Relaxed structures: In2AsSb

In In2AsSb, every As atom was replaced by N or P. Each began in the structure of In2AsSb, and the atoms and the lattice relaxed within its symmetry.

In2AsSb (P3m1), relaxed in WC (GPAW):
{"group": "P3m1", "cell": {"a": 4.441, "c": 7.313}, "sites": [["As", "1a", 0, 0, 0.8639], ["In", "1a", 0, 0, 0.5027], ["In", "1b", "1/3", "2/3", 0.9737], ["Sb", "1b", "1/3", "2/3", 0.3597]]}

In2NSb (P3m1), unstable to distortion according to a learned potential, relaxed in PBEsol (Quantum ESPRESSO):
{"group": "P3m1", "cell": {"a": 3.37, "c": 9.127}, "sites": [["In", "1a", 0, 0, 0.6226], ["In", "1b", "1/3", "2/3", 0.9517], ["N", "1a", 0, 0, 0.8595], ["Sb", "1b", "1/3", "2/3", 0.2662]]}

In2NSb (P3m1), unstable to distortion according to a learned potential, relaxed in WC (GPAW):
{"group": "P3m1", "cell": {"a": 3.372, "c": 9.106}, "sites": [["In", "1b", "1/3", "2/3", 0.3785], ["In", "1c", "2/3", "1/3", 0.048], ["N", "1b", "1/3", "2/3", 0.1407], ["Sb", "1c", "2/3", "1/3", 0.7329]]}

In2NSb (P3m1), unstable to distortion according to a learned potential, relaxed in PBE (CP2K):
{"group": "P3m1", "cell": {"a": 3.449, "c": 9.468}, "sites": [["In", "1b", "1/3", "2/3", 0.3714], ["In", "1c", "2/3", "1/3", 0.0491], ["N", "1b", "1/3", "2/3", 0.1379], ["Sb", "1c", "2/3", "1/3", 0.7415]]}

In2PSb (P3m1), relaxed in WC (GPAW):
{"group": "P3m1", "cell": {"a": 4.361, "c": 7.209}, "sites": [["In", "1a", 0, 0, 0.5108], ["In", "1b", "1/3", "2/3", 0.9668], ["P", "1a", 0, 0, 0.8646], ["Sb", "1b", "1/3", "2/3", 0.3578]]}

In2PSb (P3m1), held on the lattice of In2AsSb, relaxed in WC (GPAW):
{"group": "P3m1", "cell": {"a": 4.443, "c": 7.31}, "sites": [["In", "1b", "1/3", "2/3", 0.4902], ["In", "1c", "2/3", "1/3", 0.033], ["P", "1b", "1/3", "2/3", 0.1363], ["Sb", "1c", "2/3", "1/3", 0.6404]]}

In2PSb (P3m1), held on the lattice of In2AsSb, relaxed in PBE (CP2K):
{"group": "P3m1", "cell": {"a": 4.536, "c": 7.463}, "sites": [["In", "1a", 0, 0, 0.5101], ["In", "1b", "1/3", "2/3", 0.9668], ["P", "1a", 0, 0, 0.863], ["Sb", "1b", "1/3", "2/3", 0.3602]]}
